Relaxed structures: Na2HfWO6

In Na2HfWO6, every Na atom was replaced by Li, K or Ag. Each began in the structure of Na2HfWO6, and the atoms and the lattice relaxed within its symmetry.

Na2HfWO6 (R-3), relaxed in r2SCAN (our DFT code):
{"group": "R-3", "cell": {"a": 5.515, "c": 13.637}, "sites": [["Hf", "3a", 0, 0, 0], ["Na", "6c", 0, 0, 0.2514], ["O", "18f", 0.0144, 0.4388, 0.2472], ["W", "3b", 0, 0, 0.5]]}

Na2HfWO6 (R-3), relaxed in vdW-DF3-opt2 (Quantum ESPRESSO):
{"group": "R-3", "cell": {"a": 5.518, "c": 13.647}, "sites": [["Hf", "3a", 0, 0, 0], ["Na", "6c", 0, 0, 0.2518], ["O", "18f", 0.0137, 0.4366, 0.2474], ["W", "3b", 0, 0, 0.5]]}

Na2HfWO6 (R-3), relaxed in r2SCAN+D3(BJ) (our DFT code):
{"group": "R-3", "cell": {"a": 5.498, "c": 13.59}, "sites": [["Hf", "3a", 0, 0, 0], ["Na", "6c", 0, 0, 0.2516], ["O", "18f", 0.0144, 0.5781, 0.2473], ["W", "3b", 0, 0, 0.5]]}

Na2HfWO6 (R-3), relaxed in TPSSh (VASP):
{"group": "R-3", "cell": {"a": 5.543, "c": 13.686}, "sites": [["Hf", "3a", 0, 0, 0], ["Na", "6c", 0, 0, 0.2524], ["O", "18f", 0.0131, 0.5699, 0.2475], ["W", "3b", 0, 0, 0.5]]}

Na2HfWO6 (R-3), relaxed in LDA (SIESTA):
{"group": "R-3", "cell": {"a": 5.46, "c": 13.489}, "sites": [["Hf", "3a", 0, 0, 0], ["Na", "6c", 0, 0, 0.2516], ["O", "18f", 0.013, 0.5788, 0.2477], ["W", "3b", 0, 0, 0.5]]}

Li2HfWO6 (R-3), relaxed in PBEsol (our DFT code):
{"group": "R-3", "cell": {"a": 5.13, "c": 14.116}, "sites": [["Hf", "3a", 0, 0, 0], ["Li", "6c", 0, 0, 0.2122], ["O", "18f", 0.0069, 0.6267, 0.2435], ["W", "3b", 0, 0, 0.5]]}

Li2HfWO6 (R-3), relaxed in vdW-DF3-opt2 (Quantum ESPRESSO):
{"group": "R-3", "cell": {"a": 5.138, "c": 14.102}, "sites": [["Hf", "3a", 0, 0, 0], ["Li", "6c", 0, 0, 0.2145], ["O", "18f", 0.0074, 0.6291, 0.2438], ["W", "3b", 0, 0, 0.5]]}

Li2HfWO6 (R-3), relaxed in HSE06 (our DFT code):
{"group": "R-3", "cell": {"a": 5.123, "c": 14.146}, "sites": [["Hf", "3a", 0, 0, 0], ["Li", "6c", 0, 0, 0.2122], ["O", "18f", 0.0082, 0.6267, 0.243], ["W", "3b", 0, 0, 0.5]]}

Li2HfWO6 (R-3), relaxed in TPSSh (VASP):
{"group": "R-3", "cell": {"a": 5.137, "c": 14.163}, "sites": [["Hf", "3a", 0, 0, 0], ["Li", "6c", 0, 0, 0.2109], ["O", "18f", 0.0056, 0.3791, 0.2435], ["W", "3b", 0, 0, 0.5]]}

K2HfWO6 (Fm-3m), relaxed in vdW-DF3-opt2 (Quantum ESPRESSO):
{"group": "Fm-3m", "cell": {"a": 8.029}, "sites": [["Hf", "4a", 0, 0, 0], ["K", "8c", 0.25, 0.25, 0.25], ["O", "24e", 0, 0, 0.2595], ["W", "4b", 0, 0, 0.5]]}

K2HfWO6 (Fm-3m), relaxed in TPSSh (VASP):
{"group": "Fm-3m", "cell": {"a": 8.045}, "sites": [["Hf", "4a", 0, 0, 0], ["K", "8c", 0.25, 0.25, 0.25], ["O", "24e", 0, 0, 0.2593], ["W", "4b", 0, 0, 0.5]]}

Ag2HfWO6 (R-3), relaxed in PBEsol (our DFT code):
{"group": "R-3", "cell": {"a": 5.489, "c": 13.894}, "sites": [["Ag", "6c", 0, 0, 0.2528], ["Hf", "3a", 0, 0, 0], ["O", "18f", 0.014, 0.5808, 0.2468], ["W", "3b", 0, 0, 0.5]]}

Ag2HfWO6 (R-3), relaxed in vdW-DF3-opt2 (Quantum ESPRESSO):
{"group": "R-3", "cell": {"a": 5.522, "c": 13.889}, "sites": [["Ag", "6c", 0, 0, 0.2521], ["Hf", "3a", 0, 0, 0], ["O", "18f", 0.0136, 0.4368, 0.2469], ["W", "3b", 0, 0, 0.5]]}

Ag2HfWO6 (R-3), relaxed in r2SCAN+D3(BJ) (our DFT code):
{"group": "R-3", "cell": {"a": 5.519, "c": 13.806}, "sites": [["Ag", "6c", 0, 0, 0.2516], ["Hf", "3a", 0, 0, 0], ["O", "18f", 0.0142, 0.5735, 0.2468], ["W", "3b", 0, 0, 0.5]]}

Ag2HfWO6 (R-3), relaxed in HSE06 (our DFT code):
{"group": "R-3", "cell": {"a": 5.548, "c": 13.844}, "sites": [["Ag", "6c", 0, 0, 0.251], ["Hf", "3a", 0, 0, 0], ["O", "18f", 0.015, 0.5662, 0.2465], ["W", "3b", 0, 0, 0.5]]}

Ag2HfWO6 (R-3), relaxed in TPSSh (VASP):
{"group": "R-3", "cell": {"a": 5.54, "c": 13.871}, "sites": [["Ag", "6c", 0, 0, 0.2517], ["Hf", "3a", 0, 0, 0], ["O", "18f", 0.0129, 0.5708, 0.2471], ["W", "3b", 0, 0, 0.5]]}

Ag2HfWO6 (R-3), relaxed in LDA (SIESTA):
{"group": "R-3", "cell": {"a": 5.451, "c": 13.713}, "sites": [["Ag", "6c", 0, 0, 0.2527], ["Hf", "3a", 0, 0, 0], ["O", "18f", 0.0129, 0.5822, 0.2472], ["W", "3b", 0, 0, 0.5]]}

Ag2HfWO6 (R-3), held on the lattice of Na2HfWO6, relaxed in r2SCAN (our DFT code):
{"group": "R-3", "cell": {"a": 5.515, "c": 13.636}, "sites": [["Ag", "6c", 0, 0, 0.2514], ["Hf", "3a", 0, 0, 0], ["O", "18f", 0.0145, 0.4385, 0.2471], ["W", "3b", 0, 0, 0.5]]}

Ag2HfWO6 (R-3), held on the lattice of Na2HfWO6, relaxed in PBEsol (our DFT code):
{"group": "R-3", "cell": {"a": 5.517, "c": 13.649}, "sites": [["Ag", "6c", 0, 0, 0.2522], ["Hf", "3a", 0, 0, 0], ["O", "18f", 0.0147, 0.582, 0.2472], ["W", "3b", 0, 0, 0.5]]}

Ag2HfWO6 (R-3), held on the lattice of Na2HfWO6, relaxed in vdW-DF3-opt2 (Quantum ESPRESSO):
{"group": "R-3", "cell": {"a": 5.519, "c": 13.647}, "sites": [["Ag", "6c", 0, 0, 0.2517], ["Hf", "3a", 0, 0, 0], ["O", "18f", 0.014, 0.5799, 0.2473], ["W", "3b", 0, 0, 0.5]]}

Ag2HfWO6 (R-3), held on the lattice of Na2HfWO6, relaxed in HSE06 (our DFT code):
{"group": "R-3", "cell": {"a": 5.517, "c": 13.65}, "sites": [["Ag", "6c", 0, 0, 0.2512], ["Hf", "3a", 0, 0, 0], ["O", "18f", 0.0151, 0.4435, 0.2468], ["W", "3b", 0, 0, 0.5]]}

Ag2HfWO6 (R-3), held on the lattice of Na2HfWO6, relaxed in TPSSh (VASP):
{"group": "R-3", "cell": {"a": 5.543, "c": 13.687}, "sites": [["Ag", "6c", 0, 0, 0.2515], ["Hf", "3a", 0, 0, 0], ["O", "18f", 0.0132, 0.5731, 0.2474], ["W", "3b", 0, 0, 0.5]]}
